Relaxed structures: RuAl6

In RuAl6, one Ru atom in 4 was replaced by Fe or Co. All runs used one cell of 28 atoms, in which the atoms and the lattice relaxed.

RuAl6 (Cmcm), relaxed in r2SCAN:
{"group": "Cmcm", "cell": {"a": 7.456, "b": 6.509, "c": 8.955}, "sites": [["Al", "8e", 0.1803, 0, 0], ["Al", "8f", 0, 0.3583, 0.0991], ["Al", "8g", 0.1803, 0.2989, 0.75], ["Ru", "4c", 0, 0.0357, 0.25]]}

RuAl6 (Cmcm), relaxed in PBEsol:
{"group": "Cmcm", "cell": {"a": 7.447, "b": 6.524, "c": 8.967}, "sites": [["Al", "8e", 0.1802, 0, 0], ["Al", "8f", 0, 0.3581, 0.0991], ["Al", "8g", 0.1801, 0.2985, 0.75], ["Ru", "4c", 0, 0.036, 0.25]]}

RuAl6 (Cmcm), relaxed in HISS+SOC:
{"group": "Cmcm", "cell": {"a": 7.42, "b": 6.501, "c": 8.935}, "sites": [["Al", "8e", 0.1795, 0, 0], ["Al", "8f", 0, 0.3587, 0.0991], ["Al", "8g", 0.1802, 0.2961, 0.75], ["Ru", "4c", 0, 0.0386, 0.25]]}

RuAl6 (Cmcm), relaxed in HSE06:
{"group": "Cmcm", "cell": {"a": 7.439, "b": 6.523, "c": 8.977}, "sites": [["Al", "8e", 0.1798, 0, 0], ["Al", "8f", 0, 0.3589, 0.0994], ["Al", "8g", 0.1801, 0.2964, 0.75], ["Ru", "4c", 0, 0.0382, 0.25]]}

Fe substituting for Ru in RuAl6 (Cmcm), 1 in 4, relaxed in r2SCAN:
{"group": "Imm2", "cell": {"a": 7.434, "b": 17.789, "c": 6.485}, "sites": [["Al", "4c", 0.1786, 0.5, 0.7112], ["Al", "4c", 0.184, 0, 0.7004], ["Al", "4d", 0, 0.0757, 0.3589], ["Al", "4d", 0, 0.1757, 0.6402], ["Al", "4d", 0, 0.3279, 0.6418], ["Al", "4d", 0, 0.4259, 0.3511], ["Al", "8e", 0.178, 0.3771, 0.0013], ["Al", "8e", 0.1805, 0.2493, 0.2989], ["Al", "8e", 0.1808, 0.1244, 0.9975], ["Fe", "2b", 0, 0.5, 0.0378], ["Ru", "2a", 0, 0, 0.0363], ["Ru", "4d", 0, 0.2505, 0.9639]]}

Fe substituting for Ru in RuAl6 (Cmcm), 1 in 4, relaxed in PBEsol:
{"group": "Imm2", "cell": {"a": 7.428, "b": 17.817, "c": 6.501}, "sites": [["Al", "4c", 0.1785, 0.5, 0.7116], ["Al", "4c", 0.1835, 0, 0.701], ["Al", "4d", 0, 0.0757, 0.3588], ["Al", "4d", 0, 0.1756, 0.6404], ["Al", "4d", 0, 0.3278, 0.6417], ["Al", "4d", 0, 0.4259, 0.351], ["Al", "8e", 0.1779, 0.3771, 0.0015], ["Al", "8e", 0.1803, 0.2493, 0.2985], ["Al", "8e", 0.1806, 0.1245, 0.9974], ["Fe", "2b", 0, 0.5, 0.0378], ["Ru", "2a", 0, 0, 0.0369], ["Ru", "4d", 0, 0.2506, 0.9634]]}

Fe substituting for Ru in RuAl6 (Cmcm), 1 in 4, relaxed in HISS+SOC:
{"group": "Imm2", "cell": {"a": 7.4, "b": 17.744, "c": 6.473}, "sites": [["Al", "4c", 0.1783, 0.5, 0.2857], ["Al", "4c", 0.1845, 0, 0.2963], ["Al", "4d", 0, 0.0755, 0.6399], ["Al", "4d", 0, 0.1758, 0.3606], ["Al", "4d", 0, 0.328, 0.3587], ["Al", "4d", 0, 0.426, 0.65], ["Al", "8e", 0.1769, 0.3773, 0.9991], ["Al", "8e", 0.1799, 0.1243, 0.0021], ["Al", "8e", 0.1804, 0.2497, 0.704], ["Fe", "2b", 0, 0.5, 0.9584], ["Ru", "2a", 0, 0, 0.9602], ["Ru", "4d", 0, 0.2503, 0.0392]]}

Fe substituting for Ru in RuAl6 (Cmcm), 1 in 4, relaxed in HSE06:
{"group": "Imm2", "cell": {"a": 7.42, "b": 17.83, "c": 6.499}, "sites": [["Al", "4c", 0.1784, 0.5, 0.2862], ["Al", "4c", 0.1841, 0, 0.2966], ["Al", "4d", 0, 0.0754, 0.6397], ["Al", "4d", 0, 0.176, 0.3609], ["Al", "4d", 0, 0.3279, 0.3588], ["Al", "4d", 0, 0.4261, 0.6494], ["Al", "8e", 0.1774, 0.3772, 0.9987], ["Al", "8e", 0.1803, 0.1243, 0.0024], ["Al", "8e", 0.1803, 0.2495, 0.7037], ["Fe", "2b", 0, 0.5, 0.9595], ["Ru", "2a", 0, 0, 0.9606], ["Ru", "4d", 0, 0.2504, 0.0388]]}

Co substituting for Ru in RuAl6 (Cmcm), 1 in 4, relaxed in r2SCAN:
{"group": "Imm2", "cell": {"a": 7.419, "b": 17.773, "c": 6.499}, "sites": [["Al", "4c", 0.1795, 0.5, 0.2902], ["Al", "4c", 0.1826, 0, 0.3003], ["Al", "4d", 0, 0.0758, 0.6406], ["Al", "4d", 0, 0.1759, 0.3593], ["Al", "4d", 0, 0.3285, 0.3569], ["Al", "4d", 0, 0.4253, 0.6494], ["Al", "8e", 0.1792, 0.3769, 0.9982], ["Al", "8e", 0.1796, 0.2495, 0.7], ["Al", "8e", 0.181, 0.1242, 0.0038], ["Co", "2b", 0, 0.5, 0.9634], ["Ru", "2a", 0, 0, 0.963], ["Ru", "4d", 0, 0.2507, 0.0362]]}

Co substituting for Ru in RuAl6 (Cmcm), 1 in 4, relaxed in PBEsol:
{"group": "Imm2", "cell": {"a": 7.413, "b": 17.802, "c": 6.517}, "sites": [["Al", "4c", 0.1794, 0.5, 0.7102], ["Al", "4c", 0.1821, 0, 0.7003], ["Al", "4d", 0, 0.0759, 0.3593], ["Al", "4d", 0, 0.176, 0.6408], ["Al", "4d", 0, 0.3286, 0.6432], ["Al", "4d", 0, 0.4253, 0.3503], ["Al", "8e", 0.1792, 0.3769, 0.0022], ["Al", "8e", 0.1795, 0.2493, 0.2996], ["Al", "8e", 0.1808, 0.1243, 0.9959], ["Co", "2b", 0, 0.5, 0.0365], ["Ru", "2a", 0, 0, 0.0374], ["Ru", "4d", 0, 0.2508, 0.9635]]}

Co substituting for Ru in RuAl6 (Cmcm), 1 in 4, relaxed in HISS+SOC:
{"group": "Imm2", "cell": {"a": 7.38, "b": 17.769, "c": 6.483}, "sites": [["Al", "4c", 0.1797, 0.5, 0.2873], ["Al", "4c", 0.182, 0, 0.2978], ["Al", "4d", 0, 0.0757, 0.6394], ["Al", "4d", 0, 0.1761, 0.36], ["Al", "4d", 0, 0.3283, 0.358], ["Al", "4d", 0, 0.4255, 0.6491], ["Al", "8e", 0.1783, 0.3769, 0.9977], ["Al", "8e", 0.1793, 0.2494, 0.7025], ["Al", "8e", 0.18, 0.1241, 0.0043], ["Co", "2b", 0, 0.5, 0.9605], ["Ru", "2a", 0, 0, 0.9594], ["Ru", "4d", 0, 0.2507, 0.0394]]}

Co substituting for Ru in RuAl6 (Cmcm), 1 in 4, relaxed in HSE06:
{"group": "Imm2", "cell": {"a": 7.401, "b": 17.848, "c": 6.511}, "sites": [["Al", "4c", 0.1796, 0.5, 0.7124], ["Al", "4c", 0.1819, 0, 0.7022], ["Al", "4d", 0, 0.0757, 0.3608], ["Al", "4d", 0, 0.1763, 0.6397], ["Al", "4d", 0, 0.3284, 0.6421], ["Al", "4d", 0, 0.4256, 0.351], ["Al", "8e", 0.1787, 0.3768, 0.0027], ["Al", "8e", 0.1792, 0.2493, 0.2976], ["Al", "8e", 0.1802, 0.1241, 0.9954], ["Co", "2b", 0, 0.5, 0.0388], ["Ru", "2a", 0, 0, 0.0405], ["Ru", "4d", 0, 0.2508, 0.9608]]}
